Crystal record: Ti2Ag2Cu2InAl (P-4m2)

Ti2Ag2Cu2InAl was derived from Ti2Pt2Cu2InAl (P-4m2) by replacing Pt by Ag.

How was it computed?
r2SCAN: meta-GGA DFT, gave the structure
HSE06: hybrid DFT, relaxed for itself
PBEsol: plane-wave DFT, relaxed for itself

Computing times, on virtual CPUs of a shared AMD EPYC server
Method | k-points | One run
r2SCAN | 8×8×6 | 69 s on 1 CPU
PBEsol | 8×8×6 | 48 s on 1 CPU
r2SCAN+rVV10 | 8×8×6 | 41 s on 1 CPU
HSE06 | 7×7×5 | 49 s on 6 CPUs
One run is the wall time to compute the 8-atom cell from scratch, at fixed geometry with those k-points, plus any analysis of its bands, orbitals and charges, which differs between methods.

The resistivity is only the part that phonons cause in a perfect, ordered crystal, by the Boltzmann equation with harmonic phonons and no thermal expansion. In tests, half of 74 compounds measured 1.1 to 2 times r2SCAN's value, or 1.2 to 2.1 times PBEsol's, in part from their defects. A quarter measured more, carbides often several times as much, and a few about a third less than was computed. The mean over directions is the inverse of the mean conductivity, and is near a polycrystal's value. HSE06 tends to make a metal's bands too wide and its moments too large, so a GGA is often nearer to measurement.

Where are the atoms?
The crystal is tetragonal, P-4m2 (No. 115), with a = 4.440 Å, c = 6.381 Å. Its sites are Al 1d (0, 0, 1/2); Ti 1a (0, 0, 0), 1c (1/2, 1/2, 1/2); Cu 2g (1/2, 0, 0.267); In 1b (1/2, 1/2, 0); Ag 2g (0, 1/2, 0.265).

What does the calculation predict?
Method | Formation energy (eV/atom) | Volume per atom (Å³) | Resistivity from phonons at 300 K (mean over directions), in μΩ cm | Bulk modulus (GPa)
r2SCAN | −0.101 | 15.72 | 24.9 | n/a
HSE06 | −0.077 | 15.85 | n/a | n/a
PBEsol | −0.124 | 15.44 | 25.3 | 132

It has no band gap in r2SCAN, and the states at the Fermi level are mainly Ti d. It has none in HSE06 either.

What is known of its stability?
At 0 K, r2SCAN finds no imaginary vibration in a supercell of 144 atoms.